Relaxed structures: Zr2Ti3Ni2

In Zr2Ti3Ni2, one Ni atom in 8 was replaced by Co, Ag or Au. All runs used one cell of 28 atoms, in which the atoms and the lattice relaxed.

Zr2Ti3Ni2 (C2/m), relaxed in PBEsol:
{"group": "C2/m", "cell": {"a": 10.167, "b": 3.898, "c": 6.662, "beta": 118.74}, "sites": [["Ni", "4i", 0.1387, 0.5, 0.2076], ["Ti", "2a", 0, 0, 0], ["Ti", "4i", 0.128, 0, 0.46], ["Zr", "4i", 0.1421, 0.5, 0.7948]]}

Co substituting for Ni in Zr2Ti3Ni2 (C2/m), 1 in 8, relaxed in r2SCAN:
28
Lattice="-3.2401 3.9621 5.8179 3.2401 3.9621 -5.8179 -7.0296 -3.9621 -5.861" pbc="T T T"
Ti -3.921 0 -9.016
Ti -1.721 2.032 -8.506
Co -2.562 0 -7.199
Zr -4.913 -1.971 -7.059
Zr -4.913 1.971 -7.059
Ti -1.944 1.91 -5.848
Zr -4.022 0 -4.676
Ni -6.282 -1.982 -4.647
Ni -6.282 1.982 -4.647
Zr -4.014 3.962 -4.579
Ni -1.184 3.962 -4.605
Ti -7.189 0 -3.152
Ti -2.045 1.944 -3.158
Ti -4.961 1.931 -2.688
Ti 0.162 3.962 -2.671
Zr -3.019 3.962 -1.279
Ni -5.916 0 -1.164
Zr -3.033 0 -1.158
Ni -0.741 1.983 -1.217
Ni -0.741 5.941 -1.217
Ti -0.013 0 -0.006
Ti -5.184 2.052 -0.03
Ti -0.016 3.962 0.021
Zr -2.123 1.982 1.199
Ni -4.345 3.962 1.182
Zr -2.123 5.942 1.199
Ti -5.285 2.018 2.659
Ti -3.054 3.962 3.129

Co substituting for Ni in Zr2Ti3Ni2 (C2/m), 1 in 8, relaxed in PBEsol:
28
Lattice="-3.2132 3.8824 5.8352 3.2132 3.8824 -5.8352 -6.9578 -3.8824 -5.871" pbc="T T T"
Ti -3.882 0 -9.047
Ti -1.69 2.018 -8.519
Co -2.524 0 -7.255
Zr -4.849 -1.926 -7.06
Zr -4.849 1.926 -7.06
Ti -1.928 1.858 -5.861
Ni -6.209 -1.943 -4.654
Zr -3.991 0 -4.704
Ni -6.209 1.943 -4.654
Zr -3.984 3.882 -4.58
Ni -1.183 3.882 -4.612
Ti -7.129 0 -3.158
Ti -2.03 1.893 -3.172
Ti -4.903 1.864 -2.684
Ti 0.172 3.882 -2.68
Zr -2.977 3.882 -1.283
Ni -0.74 1.943 -1.225
Ni -0.74 5.821 -1.225
Ni -5.871 0 -1.137
Zr -2.997 0 -1.135
Ti -0.018 0 -0.002
Ti -5.141 2.024 -0.026
Ti -0.018 3.882 0.017
Zr -2.115 1.948 1.189
Ni -4.283 3.882 1.196
Zr -2.115 5.817 1.189
Ti -5.244 1.99 2.663
Ti -3.005 3.882 3.156

Ag substituting for Ni in Zr2Ti3Ni2 (C2/m), 1 in 8, relaxed in r2SCAN:
28
Lattice="-3.2049 4.0139 5.8431 3.2049 4.0139 -5.8431 -7.0488 -4.0139 -5.9351" pbc="T T T"
Ti -4.09 0 -9.305
Ag -2.59 0 -7.256
Zr -4.952 -1.969 -7.167
Zr -4.952 1.969 -7.167
Ti -7.014 0 -5.862
Ti -1.823 2.126 -5.837
Zr -4.018 0 -4.788
Ni -6.318 -2.039 -4.728
Ni -6.318 2.039 -4.728
Zr -4.059 4.014 -4.569
Ni -1.313 4.014 -4.422
Ti -7.255 0 -3.168
Ti -2.102 1.853 -3.15
Ti -4.985 -1.774 -2.788
Ti -4.985 1.774 -2.788
Ti 0.113 4.014 -2.633
Zr -2.93 4.014 -1.306
Ni -0.742 2.042 -1.21
Ni -0.742 5.986 -1.21
Ni -5.98 0 -1.14
Zr -2.973 0 -1.076
Ti -5.028 1.888 0.006
Ni -4.311 4.014 1.04
Zr -2.109 2 1.202
Zr -2.109 6.028 1.202
Ti -5.307 2.161 2.693
Ti -3.076 4.014 3.052
Ti -3.126 4.014 5.698

Ag substituting for Ni in Zr2Ti3Ni2 (C2/m), 1 in 8, relaxed in PBEsol:
28
Lattice="-3.1402 3.9716 5.7969 3.1402 3.9716 -5.7969 -6.9927 -3.9716 -5.9354" pbc="T T T"
Ti -4.088 0 -9.286
Ag -2.58 0 -7.25
Zr -4.909 -1.945 -7.149
Zr -4.909 1.945 -7.149
Ti -6.959 0 -5.868
Ti -1.836 2.102 -5.814
Zr -4.001 0 -4.795
Ni -6.262 -2.009 -4.728
Ni -6.262 2.009 -4.728
Zr -4.043 3.972 -4.536
Ni -1.314 3.972 -4.396
Ti -7.195 0 -3.204
Ti -2.091 1.813 -3.152
Ti -4.939 -1.72 -2.782
Ti -4.939 1.72 -2.782
Ti 0.101 3.972 -2.608
Zr -2.89 3.972 -1.32
Ni -0.742 2.014 -1.201
Ni -0.742 5.929 -1.201
Ni -5.949 0 -1.135
Zr -2.933 0 -1.073
Ti -10.029 0 -0.283
Ti -4.976 1.87 -0.017
Ni -4.245 3.972 0.988
Zr -2.091 1.973 1.18
Zr -2.091 5.971 1.18
Ti -5.231 2.159 2.645
Ti -3.026 3.972 3.027

Au substituting for Ni in Zr2Ti3Ni2 (C2/m), 1 in 8, relaxed in r2SCAN:
28
Lattice="-3.1998 4.0143 5.8514 3.1998 4.0143 -5.8514 -7.0405 -4.0143 -5.9443" pbc="T T T"
Ti -4.072 0 -9.329
Au -2.593 0 -7.256
Zr -4.941 -1.953 -7.188
Zr -4.941 1.953 -7.188
Ti -6.996 0 -5.877
Ti -1.834 2.127 -5.841
Zr -4.006 0 -4.779
Ni -6.305 -2.035 -4.74
Ni -6.305 2.035 -4.74
Zr -4.054 4.014 -4.562
Ni -1.303 4.014 -4.433
Ti -7.248 0 -3.176
Ti -2.098 1.859 -3.149
Ti -4.991 -1.791 -2.777
Ti -4.991 1.791 -2.777
Ti 0.114 4.014 -2.644
Zr -2.934 4.014 -1.312
Ni -0.739 2.042 -1.208
Ni -0.739 5.987 -1.208
Ni -5.983 0 -1.142
Zr -2.973 0 -1.082
Ti -10.146 0 -0.248
Ti -5.034 1.887 0.01
Ni -4.303 4.014 1.043
Zr -2.107 2.006 1.194
Zr -2.107 6.022 1.194
Ti -5.298 2.155 2.703
Ti -3.079 4.014 3.051

Au substituting for Ni in Zr2Ti3Ni2 (C2/m), 1 in 8, relaxed in PBEsol:
28
Lattice="-3.13 3.9761 5.803 3.13 3.9761 -5.803 -6.98 -3.9761 -5.9459" pbc="T T T"
Ti -4.071 0 -9.319
Au -2.573 0 -7.258
Zr -4.893 -1.92 -7.171
Zr -4.893 1.92 -7.171
Ti -6.935 0 -5.88
Ti -1.847 2.107 -5.819
Zr -3.989 0 -4.789
Ni -6.25 -2.006 -4.738
Ni -6.25 2.006 -4.738
Zr -4.038 3.976 -4.525
Ni -1.316 3.976 -4.399
Ti -7.188 0 -3.207
Ti -2.088 1.816 -3.15
Ti -4.942 -1.734 -2.775
Ti -4.942 1.734 -2.775
Ti 0.101 3.976 -2.619
Zr -2.886 3.976 -1.326
Ni -0.734 2.017 -1.201
Ni -0.734 5.935 -1.201
Ni -5.952 0 -1.132
Zr -2.928 0 -1.074
Ti -9.977 0 -0.306
Ti -4.977 1.869 -0.016
Ni -4.238 3.976 0.99
Zr -2.087 1.98 1.17
Zr -2.087 5.972 1.17
Ti -5.218 2.16 2.653
Ti -3.028 3.976 3.022
